Relaxed structures: Al4GeO8

Films of Al4GeO8 with (001) faces were cut to different thicknesses. Each has the bulk's composition, and bare surfaces. Indices refer to the conventional cell of the ordered crystal (C2/m). The in-plane lattice was held at the bulk's, and all atoms relaxed.

Al4GeO8 (C2/m), relaxed in PBEsol (GPAW):
{"group": "C2/m", "cell": {"a": 11.773, "b": 2.932, "c": 9.19, "beta": 124.37}, "sites": [["Al", "4i", 0.0367, 0.5, 0.7137], ["Al", "4i", 0.2399, 0, 0.6356], ["Ge", "2a", 0, 0, 0], ["O", "4i", 0.0627, 0.5, 0.9243], ["O", "4i", 0.1073, 0, 0.6899], ["O", "4i", 0.1451, 0.5, 0.4611], ["O", "4i", 0.1646, 0, 0.2214]]}

The (001) surface of Al4GeO8 (C2/m), 7.6 Å film, relaxed in PBEsol (GPAW):
13
Lattice="2.9316 0 0 -1.4658 5.8859 0 0 0 19.9651" pbc="T T F"
O 1.466 5.338 6.593
O 0 2.674 7.17
Al 1.466 3.773 7.329
Al 0 0.846 7.633
O 1.466 0.739 8.673
O 1.466 4.312 9.103
Ge 0 5.198 9.983
O 0 0.198 10.862
O 0 3.771 11.292
Al 1.466 3.664 12.332
Al 0 0.737 12.636
O 1.466 1.836 12.796
O 1.466 5.058 13.372

The (001) surface of Al4GeO8 (C2/m), 15.1 Å film, relaxed in PBEsol (GPAW):
26
Lattice="2.9316 0 0 -1.4658 5.8859 0 0 0 27.5218" pbc="T T F"
O 1.466 5.33 6.563
O 0 2.708 7.158
Al 1.466 3.796 7.352
Al 0 0.871 7.55
O 1.466 0.761 8.564
O 1.466 4.332 9.153
Ge 0 5.311 9.959
O 0 0.449 10.662
O 0 4.359 11.568
Al 0 1.266 12.216
O 1.466 2.21 12.375
Al 1.466 4.061 12.689
O 1.466 5.867 13.483
O 0 3.841 14.039
Al 0 5.648 14.832
O 1.466 1.612 15.147
Al 0 2.557 15.305
O 1.466 5.349 15.954
O 0 3.374 16.86
Ge 1.466 4.397 17.563
O 0 5.376 18.369
O 1.466 3.061 18.958
Al 0 2.951 19.972
Al 1.466 0.027 20.17
O 0 1.114 20.363
O 0 4.379 20.959

The (001) surface of Al4GeO8 (C2/m), 22.7 Å film, relaxed in PBEsol (GPAW):
39
Lattice="2.9316 0 0 -1.4658 5.8859 0 0 0 35.0785" pbc="T T F"
O 1.466 5.326 6.544
O 0 2.707 7.141
Al 1.466 3.794 7.336
Al 0 0.869 7.528
O 1.466 0.759 8.542
O 1.466 4.332 9.138
Ge 0 5.314 9.942
O 0 0.458 10.636
O 0 4.373 11.556
Al 0 1.288 12.183
O 1.466 2.225 12.35
Al 1.466 4.069 12.68
O 0 0.01 13.452
O 0 3.851 14.025
Al 0 5.685 14.781
O 1.466 1.649 15.176
Al 0 2.611 15.349
O 1.466 5.311 15.865
O 0 3.386 16.953
Ge 1.466 4.51 17.539
O 0 5.635 18.125
O 1.466 3.709 19.213
Al 1.466 0.524 19.729
O 0 1.485 19.903
Al 0 3.336 20.298
O 0 5.169 21.053
O 1.466 3.124 21.627
Al 1.466 4.952 22.398
O 0 0.909 22.728
Al 1.466 1.846 22.896
O 0 4.648 23.522
O 1.466 2.677 24.442
Ge 0 3.706 25.137
O 1.466 4.688 25.94
O 0 2.376 26.537
Al 1.466 2.266 27.55
Al 1.466 5.227 27.743
O 1.466 0.428 27.938
O 1.466 3.694 28.535
